Relaxed structures: SrSc2ZrO6

In SrSc2ZrO6, every Zr atom was replaced by Ti, Sn, Hf or Pb. Each began in the structure of SrSc2ZrO6, and the atoms and the lattice relaxed within its symmetry.

SrSc2ZrO6 (R32), unstable to distortion according to a learned potential, relaxed in PBE (VASP):
{"group": "R32", "cell": {"a": 5.682, "c": 14.0}, "sites": [["O", "9d", 0, 0.4225, 0], ["O", "9e", 0, 0.647, 0.5], ["Sc", "6c", 0, 0, 0.2537], ["Sr", "3a", 0, 0, 0], ["Zr", "3b", 0, 0, 0.5]]}

SrSc2TiO6 (R32), unstable to distortion according to a learned potential, relaxed in PBE (VASP):
{"group": "R32", "cell": {"a": 5.601, "c": 14.358}, "sites": [["O", "9d", 0, 0.4235, 0], ["O", "9e", 0, 0.6714, 0.5], ["Sc", "6c", 0, 0, 0.2564], ["Sr", "3a", 0, 0, 0], ["Ti", "3b", 0, 0, 0.5]]}

SrSc2SnO6 (R32), unstable to distortion according to a learned potential, relaxed in PBE (VASP):
{"group": "R32", "cell": {"a": 5.682, "c": 14.304}, "sites": [["O", "9d", 0, 0.4222, 0], ["O", "9e", 0, 0.6472, 0.5], ["Sc", "6c", 0, 0, 0.2569], ["Sn", "3b", 0, 0, 0.5], ["Sr", "3a", 0, 0, 0]]}

SrSc2HfO6 (R32), unstable to distortion according to a learned potential, relaxed in PBE (VASP):
{"group": "R32", "cell": {"a": 5.673, "c": 13.973}, "sites": [["Hf", "3b", 0, 0, 0.5], ["O", "9d", 0, 0.4228, 0], ["O", "9e", 0, 0.6491, 0.5], ["Sc", "6c", 0, 0, 0.2532], ["Sr", "3a", 0, 0, 0]]}
